Relaxed structures: Ti2CuAl

The amount of Pb in Ti2CuAl was varied, by putting it in place of one Al atom in cells of 32 and 16 atoms. In each cell the atoms and the lattice relaxed.

Ti2CuAl (P4/mmm), relaxed in PBEsol (VASP):
{"group": "P4/mmm", "cell": {"a": 2.782, "c": 15.245}, "sites": [["Al", "2g", 0, 0, 0.1325], ["Cu", "2g", 0, 0, 0.3814], ["Ti", "1c", 0.5, 0.5, 0], ["Ti", "1d", 0.5, 0.5, 0.5], ["Ti", "2h", 0.5, 0.5, 0.2628]]}

Ti2CuAl (P4/mmm), relaxed in LAK (VASP):
{"group": "P4/mmm", "cell": {"a": 2.842, "c": 15.403}, "sites": [["Al", "2g", 0, 0, 0.1316], ["Cu", "2g", 0, 0, 0.381], ["Ti", "1c", 0.5, 0.5, 0], ["Ti", "1d", 0.5, 0.5, 0.5], ["Ti", "2h", 0.5, 0.5, 0.2605]]}

Pb substituting for Al in Ti2CuAl (P4/mmm), 12.5% Pb, relaxed in PBEsol (VASP):
{"group": "I4mm", "cell": {"a": 5.583, "c": 30.801}, "sites": [["Al", "2a", 0, 0, 0.0684], ["Al", "2a", 0, 0, 0.5676], ["Al", "2a", 0, 0, 0.9338], ["Al", "4b", 0, 0.5, 0.0679], ["Al", "4b", 0, 0.5, 0.4337], ["Cu", "2a", 0, 0, 0.1906], ["Cu", "2a", 0, 0, 0.3085], ["Cu", "2a", 0, 0, 0.6908], ["Cu", "2a", 0, 0, 0.8073], ["Cu", "4b", 0, 0.5, 0.1906], ["Cu", "4b", 0, 0.5, 0.3075], ["Pb", "2a", 0, 0, 0.4343], ["Ti", "8c", 0.2459, 0.2459, 0.0031], ["Ti", "8c", 0.2462, 0.2462, 0.8655], ["Ti", "8c", 0.2494, 0.2494, 0.249], ["Ti", "8c", 0.2496, 0.2496, 0.6323]]}

Pb substituting for Al in Ti2CuAl (P4/mmm), 25% Pb, relaxed in PBEsol (VASP):
16
Lattice="-2.8182 2.8182 0 -2.8182 -2.8182 0 2.8182 0 15.3616" pbc="T T T"
Ti -1.409 -1.409 0.164
Ti -1.409 1.409 0.164
Al -2.818 0 2.133
Al 0 0 2.128
Ti -1.409 -1.409 4.086
Ti -1.409 1.409 4.086
Cu -2.818 0 5.868
Cu 0 0 5.863
Ti -1.409 -1.409 7.63
Ti -1.409 1.409 7.63
Cu -2.818 0 9.393
Cu 0 0 9.428
Ti -1.409 -1.409 11.155
Ti -1.409 1.409 11.155
Al -2.818 0 13.311
Pb 0 0 13.337

Pb substituting for Al in Ti2CuAl (P4/mmm), 25% Pb, relaxed in LAK (VASP):
16
Lattice="-2.88 2.88 0 -2.88 -2.88 0 2.88 0 15.5901" pbc="T T T"
Ti -1.44 -1.44 0.188
Ti -1.44 1.44 0.188
Al -2.88 0 2.166
Al 0 0 2.165
Ti -1.44 -1.44 4.124
Ti -1.44 1.44 4.124
Cu -2.88 0 5.955
Cu 0 0 5.953
Ti -1.44 -1.44 7.738
Ti -1.44 1.44 7.738
Cu -2.88 0 9.511
Cu 0 0 9.556
Ti -1.44 -1.44 11.327
Ti -1.44 1.44 11.327
Al -2.88 0 13.521
Pb 0 0 13.548
